Relaxed structures: CsPbI3

Biaxial strain was applied to CsPbI3 in the (001) plane. Positive strain is tensile. The atoms and the rest of the lattice relaxed, so that the only stress is the imposed one.

CsPbI3 (P4/mbm), -1.5% biaxial strain in the (001) plane, relaxed in PBEsol (Quantum ESPRESSO):
{"group": "P4/mbm", "cell": {"a": 8.462, "c": 6.412}, "sites": [["Cs", "2d", 0, 0.5, 0], ["I", "2a", 0, 0, 0], ["I", "4h", 0.175, 0.325, 0.5], ["Pb", "2b", 0, 0, 0.5]]}

CsPbI3 (P4/mbm), -3% biaxial strain in the (001) plane, relaxed in PBEsol (Quantum ESPRESSO):
{"group": "P4/mbm", "cell": {"a": 8.333, "c": 6.455}, "sites": [["Cs", "2d", 0, 0.5, 0], ["I", "2a", 0, 0, 0], ["I", "4h", 0.1705, 0.3295, 0.5], ["Pb", "2b", 0, 0, 0.5]]}

CsPbI3 (P4/mbm), -4.5% biaxial strain in the (001) plane, relaxed in PBEsol (Quantum ESPRESSO):
{"group": "P4/mbm", "cell": {"a": 8.204, "c": 6.498}, "sites": [["Cs", "2d", 0, 0.5, 0], ["I", "2a", 0, 0, 0], ["I", "4h", 0.1666, 0.3334, 0.5], ["Pb", "2b", 0, 0, 0.5]]}

CsPbI3 (P4/mbm), -4.5% biaxial strain in the (001) plane, other dimensions held, relaxed in PBEsol (Quantum ESPRESSO):
{"group": "P4/mbm", "cell": {"a": 8.204, "c": 6.369}, "sites": [["Cs", "2d", 0, 0.5, 0], ["I", "2a", 0, 0, 0], ["I", "4h", 0.1681, 0.3319, 0.5], ["Pb", "2b", 0, 0, 0.5]]}
